Relaxed structures: SrIn2P2

In SrIn2P2, one P atom in 14 was replaced by As or Sn. All runs used one cell of 35 atoms, in which the atoms and the lattice relaxed.

As substituting for P in SrIn2P2 (R-3m), 1 in 14, relaxed in r2SCAN:
{"group": "R3", "cell": {"a": 10.944, "c": 26.909}, "sites": [["As", "3a", 0, 0, 0.7398], ["In", "3a", 0, 0, 0.4482], ["In", "3a", 0, 0, 0.552], ["In", "9b", 0.0464, 0.809, 0.1147], ["In", "9b", 0.0476, 0.8096, 0.2184], ["In", "9b", 0.138, 0.4221, 0.4488], ["In", "9b", 0.142, 0.4272, 0.5521], ["P", "3a", 0, 0, 0.2605], ["P", "9b", 0.0464, 0.8094, 0.4059], ["P", "9b", 0.0481, 0.81, 0.9271], ["P", "9b", 0.1427, 0.4298, 0.7391], ["P", "9b", 0.1437, 0.4286, 0.261], ["Sr", "3a", 0, 0, 0.9998], ["Sr", "9b", 0.0484, 0.8082, 0.6663], ["Sr", "9b", 0.1427, 0.429, 0.9999]]}

As substituting for P in SrIn2P2 (R-3m), 1 in 14, relaxed in PBEsol:
{"group": "R3", "cell": {"a": 10.858, "c": 26.586}, "sites": [["As", "3a", 0, 0, 0.2606], ["In", "3a", 0, 0, 0.4478], ["In", "3a", 0, 0, 0.5521], ["In", "9b", 0.0482, 0.2396, 0.1143], ["In", "9b", 0.0494, 0.2451, 0.2181], ["In", "9b", 0.1423, 0.713, 0.5522], ["In", "9b", 0.1429, 0.7143, 0.448], ["P", "3a", 0, 0, 0.7388], ["P", "9b", 0.0461, 0.2368, 0.9282], ["P", "9b", 0.0486, 0.238, 0.405], ["P", "9b", 0.1427, 0.7129, 0.2615], ["P", "9b", 0.1434, 0.7148, 0.739], ["Sr", "3a", 0, 0, 0.0002], ["Sr", "9b", 0.047, 0.2376, 0.6668], ["Sr", "9b", 0.1415, 0.7152, 0.0004]]}

As substituting for P in SrIn2P2 (R-3m), 1 in 14, relaxed in r2SCAN+D3(BJ)-ATM:
{"group": "R3", "cell": {"a": 10.897, "c": 26.781}, "sites": [["As", "3a", 0, 0, 0.7397], ["In", "3a", 0, 0, 0.4481], ["In", "3a", 0, 0, 0.552], ["In", "9b", 0.0464, 0.809, 0.1147], ["In", "9b", 0.0476, 0.8096, 0.2184], ["In", "9b", 0.1379, 0.422, 0.4488], ["In", "9b", 0.142, 0.4272, 0.5521], ["P", "3a", 0, 0, 0.2607], ["P", "9b", 0.0464, 0.8094, 0.4057], ["P", "9b", 0.0481, 0.81, 0.9272], ["P", "9b", 0.1427, 0.4298, 0.739], ["P", "9b", 0.1438, 0.4286, 0.2611], ["Sr", "3a", 0, 0, 0.9998], ["Sr", "9b", 0.0484, 0.8082, 0.6663], ["Sr", "9b", 0.1427, 0.429, 0.9999]]}

Sn substituting for P in SrIn2P2 (R-3m), 1 in 14, relaxed in r2SCAN:
{"group": "R3", "cell": {"a": 11.048, "c": 26.747}, "sites": [["In", "3a", 0, 0, 0.4482], ["In", "3a", 0, 0, 0.5529], ["In", "9b", 0.0423, 0.8069, 0.1144], ["In", "9b", 0.0478, 0.8097, 0.2187], ["In", "9b", 0.129, 0.4097, 0.4475], ["In", "9b", 0.1398, 0.424, 0.552], ["P", "3a", 0, 0, 0.2605], ["P", "9b", 0.0419, 0.8093, 0.4059], ["P", "9b", 0.0486, 0.8113, 0.9259], ["P", "9b", 0.1419, 0.4347, 0.7391], ["P", "9b", 0.1457, 0.4292, 0.2619], ["Sn", "3a", 0, 0, 0.745], ["Sr", "3a", 0, 0, 0.9994], ["Sr", "9b", 0.0508, 0.8044, 0.6662], ["Sr", "9b", 0.1424, 0.4305, 0.9998]]}

Sn substituting for P in SrIn2P2 (R-3m), 1 in 14, relaxed in PBEsol:
{"group": "R3", "cell": {"a": 10.961, "c": 26.406}, "sites": [["In", "3a", 0, 0, 0.4469], ["In", "3a", 0, 0, 0.552], ["In", "9b", 0.0494, 0.2428, 0.1144], ["In", "9b", 0.0529, 0.2578, 0.2193], ["In", "9b", 0.1399, 0.7085, 0.5525], ["In", "9b", 0.1432, 0.7147, 0.4477], ["P", "3a", 0, 0, 0.739], ["P", "9b", 0.0404, 0.232, 0.9282], ["P", "9b", 0.0498, 0.2372, 0.404], ["P", "9b", 0.1423, 0.7083, 0.2615], ["P", "9b", 0.1448, 0.7155, 0.7403], ["Sn", "3a", 0, 0, 0.2555], ["Sr", "3a", 0, 0, 0.0006], ["Sr", "9b", 0.0451, 0.2361, 0.6669], ["Sr", "9b", 0.1375, 0.7177, 0.0005]]}

Sn substituting for P in SrIn2P2 (R-3m), 1 in 14, relaxed in r2SCAN+D3(BJ)-ATM:
{"group": "R3", "cell": {"a": 11.0, "c": 26.614}, "sites": [["In", "3a", 0, 0, 0.4482], ["In", "3a", 0, 0, 0.5529], ["In", "9b", 0.0421, 0.8068, 0.1144], ["In", "9b", 0.0479, 0.8098, 0.2187], ["In", "9b", 0.1287, 0.4093, 0.4476], ["In", "9b", 0.1398, 0.4239, 0.552], ["P", "3a", 0, 0, 0.2605], ["P", "9b", 0.0418, 0.8092, 0.4057], ["P", "9b", 0.0486, 0.8113, 0.9259], ["P", "9b", 0.1419, 0.4347, 0.739], ["P", "9b", 0.1458, 0.4293, 0.262], ["Sn", "3a", 0, 0, 0.7451], ["Sr", "3a", 0, 0, 0.9993], ["Sr", "9b", 0.0508, 0.8044, 0.6662], ["Sr", "9b", 0.1424, 0.4305, 0.9998]]}
